Relaxed structures: HfTe2

In a sheet of HfTe2, one Te atom in 24 was replaced by P, Sb or Bi. All runs used one cell of 36 atoms, in which the atoms and the in-plane lattice relaxed.

P substituting for Te in a sheet of HfTe2, 1 in 24, relaxed in PBE:
36
Lattice="11.9032 -6.8723 0 0 13.7447 0 0 0 16.5833" pbc="T T F"
Te 3.979 -2.296 6.535
Te 7.972 -2.312 6.542
Te 2.017 1.126 6.484
Te 5.962 1.138 6.535
Te 9.92 1.158 6.535
Te 0 4.62 6.484
Te 3.932 4.561 6.542
Te 7.924 4.576 6.535
Te 1.983 8.03 6.535
Te 5.941 8.011 6.535
Te 9.886 7.999 6.484
Te 0 11.495 6.542
Hf 10.046 -3.509 8.341
Hf 5.984 -3.443 8.305
Hf 3.964 0.002 8.3
Hf 7.958 -0.025 8.305
Hf 0 0.146 8.341
Hf 1.857 3.363 8.341
Hf 5.919 3.429 8.305
Hf 9.93 3.468 8.305
Hf 3.945 6.847 8.305
Hf 0 6.868 8.3
Hf 7.939 6.875 8.3
Hf 1.973 10.34 8.305
P 0 2.291 9.657
Te 7.963 -4.588 10.077
Te 9.938 -1.166 10.077
Te 1.976 -1.119 10.077
Te 5.959 -1.15 10.075
Te 3.941 2.285 10.077
Te 7.935 2.291 10.06
Te 1.965 5.707 10.077
Te 5.944 5.723 10.075
Te 9.927 5.754 10.077
Te 0 9.172 10.075
Te 3.968 9.163 10.06

Sb substituting for Te in a sheet of HfTe2, 1 in 24, relaxed in PBE:
36
Lattice="11.9252 -6.885 0 0 13.77 0 0 0 16.5833" pbc="T T F"
Te 3.984 -2.298 6.518
Te 7.975 -2.309 6.528
Te 2.003 1.139 6.503
Te 5.97 1.141 6.518
Te 9.939 1.157 6.518
Te 0 4.608 6.503
Te 3.95 4.576 6.528
Te 7.941 4.587 6.518
Te 1.986 8.042 6.518
Te 5.955 8.026 6.518
Te 9.922 8.024 6.503
Te 0 11.504 6.528
Hf 5.983 -3.451 8.287
Hf 9.992 -3.474 8.314
Hf 3.976 0 8.287
Hf 7.968 -0.013 8.287
Hf 0 0.063 8.314
Hf 1.933 3.411 8.314
Hf 5.942 3.434 8.287
Hf 9.94 3.465 8.287
Hf 0 6.886 8.287
Hf 3.957 6.872 8.287
Hf 7.949 6.885 8.287
Hf 1.985 10.35 8.287
Te 5.971 -1.153 10.055
Te 1.994 -1.137 10.065
Te 9.95 -1.147 10.065
Sb 0 2.295 10.118
Te 3.969 2.284 10.065
Te 7.95 2.295 10.05
Te 1.975 5.738 10.065
Te 5.954 5.732 10.055
Te 9.931 5.748 10.065
Te 0 9.19 10.055
Te 3.975 9.18 10.05
Te 7.956 9.169 10.065

Bi substituting for Te in a sheet of HfTe2, 1 in 24, relaxed in PBE:
36
Lattice="11.9174 -6.8805 0 0 13.761 0 0 0 16.5833" pbc="T T F"
Te 3.982 -2.299 6.52
Te 7.957 -2.301 6.522
Te 2.004 1.136 6.489
Te 5.968 1.142 6.52
Te 9.931 1.158 6.52
Te 0 4.608 6.489
Te 3.96 4.58 6.522
Te 7.936 4.581 6.52
Te 1.987 8.038 6.52
Te 5.949 8.022 6.52
Te 9.913 8.017 6.489
Te 0 11.482 6.522
Hf 5.975 -3.451 8.293
Hf 9.966 -3.461 8.273
Hf 0 0.041 8.273
Hf 3.978 -0.003 8.285
Hf 7.962 -0.009 8.293
Hf 1.951 3.42 8.273
Hf 5.942 3.43 8.293
Hf 9.93 3.46 8.293
Hf 0 6.886 8.285
Hf 3.955 6.872 8.293
Hf 7.94 6.878 8.285
Hf 1.987 10.34 8.293
Te 7.966 -4.597 10.061
Te 5.966 -1.151 10.059
Te 9.95 -1.16 10.061
Te 1.984 -1.123 10.061
Te 3.951 2.284 10.061
Te 7.945 2.293 10.064
Te 1.967 5.72 10.061
Te 5.952 5.73 10.059
Te 9.933 5.757 10.061
Te 0 9.182 10.059
Te 3.972 9.174 10.064
Bi 0 2.294 10.244
